Relaxed structures: ScSbSe3

Sheets with different numbers of (0001) layers were taken from layered ScSbSe3, stacked as in the bulk. Each sheet stands free in vacuum, and its atoms and in-plane lattice relaxed.

ScSbSe3 (R3m), relaxed in r2SCAN+D3(BJ) (VASP):
{"group": "R3m", "cell": {"a": 3.931, "c": 28.43}, "sites": [["Sb", "3a", 0, 0, 0.6018], ["Sc", "3a", 0, 0, 0.3987], ["Se", "3a", 0, 0, 0.0063], ["Se", "3a", 0, 0, 0.2142], ["Se", "3a", 0, 0, 0.7789]]}

ScSbSe3 (R3m), relaxed in rev-vdW-DF2 (Quantum ESPRESSO):
{"group": "R3m", "cell": {"a": 3.943, "c": 28.409}, "sites": [["Sb", "3a", 0, 0, 0.6013], ["Sc", "3a", 0, 0, 0.3992], ["Se", "3a", 0, 0, 0.0071], ["Se", "3a", 0, 0, 0.2127], ["Se", "3a", 0, 0, 0.7798]]}

ScSbSe3 (R3m), relaxed in rVV10 (VASP):
{"group": "R3m", "cell": {"a": 4.004, "c": 28.573}, "sites": [["Sb", "3a", 0, 0, 0.6006], ["Sc", "3a", 0, 0, 0.3997], ["Se", "3a", 0, 0, 0.0076], ["Se", "3a", 0, 0, 0.2119], ["Se", "3a", 0, 0, 0.7802]]}

ScSbSe3 (R3m), relaxed in r2SCAN+rVV10 (VASP):
{"group": "R3m", "cell": {"a": 3.94, "c": 28.502}, "sites": [["Sb", "3a", 0, 0, 0.6018], ["Sc", "3a", 0, 0, 0.3987], ["Se", "3a", 0, 0, 0.0063], ["Se", "3a", 0, 0, 0.2142], ["Se", "3a", 0, 0, 0.7789]]}

ScSbSe3 (R3m), relaxed in LDA (CP2K):
{"group": "R3m", "cell": {"a": 3.878, "c": 27.684}, "sites": [["Sb", "3a", 0, 0, 0.6006], ["Sc", "3a", 0, 0, 0.3996], ["Se", "3a", 0, 0, 0.0074], ["Se", "3a", 0, 0, 0.2109], ["Se", "3a", 0, 0, 0.7814]]}

A sheet of ScSbSe3 (R3m), 1 layer, relaxed in r2SCAN+D3(BJ) (VASP):
5
Lattice="3.9436 0 0 -1.9718 3.4152 0 0 0 19.6468" pbc="T T F"
Se 1.972 1.138 6.56
Sb 0 2.277 8.113
Se 0 0 10.071
Sc 1.972 1.138 11.809
Se 0 2.277 13.095

A sheet of ScSbSe3 (R3m), 1 layer, relaxed in rev-vdW-DF2 (Quantum ESPRESSO):
5
Lattice="3.954 0 0 -1.977 3.4242 0 0 0 19.6468" pbc="T T F"
Se 1.977 1.141 6.528
Sb 0 2.283 8.105
Se 0 0 10.092
Sc 1.977 1.141 11.818
Se 0 2.283 13.106

A sheet of ScSbSe3 (R3m), 1 layer, relaxed in rVV10 (VASP):
5
Lattice="4.0095 0 0 -2.0047 3.4723 0 0 0 19.6468" pbc="T T F"
Se 2.005 1.157 6.484
Sb 0 2.315 8.074
Se 0 0 10.1
Sc 2.005 1.157 11.85
Se 0 2.315 13.141

A sheet of ScSbSe3 (R3m), 1 layer, relaxed in r2SCAN+rVV10 (VASP):
5
Lattice="3.9494 0 0 -1.9747 3.4202 0 0 0 19.6468" pbc="T T F"
Se 1.975 1.14 6.557
Sb 0 2.28 8.111
Se 0 0 10.073
Sc 1.975 1.14 11.811
Se 0 2.28 13.097

A sheet of ScSbSe3 (R3m), 1 layer, relaxed in LDA (CP2K):
5
Lattice="3.8882 0 0 -1.9441 3.3673 0 0 0 19.6468" pbc="T T F"
Se 1.944 1.122 6.579
Sb 0 2.245 8.141
Se 0 0 10.089
Sc 1.944 1.122 11.78
Se 0 2.245 13.058
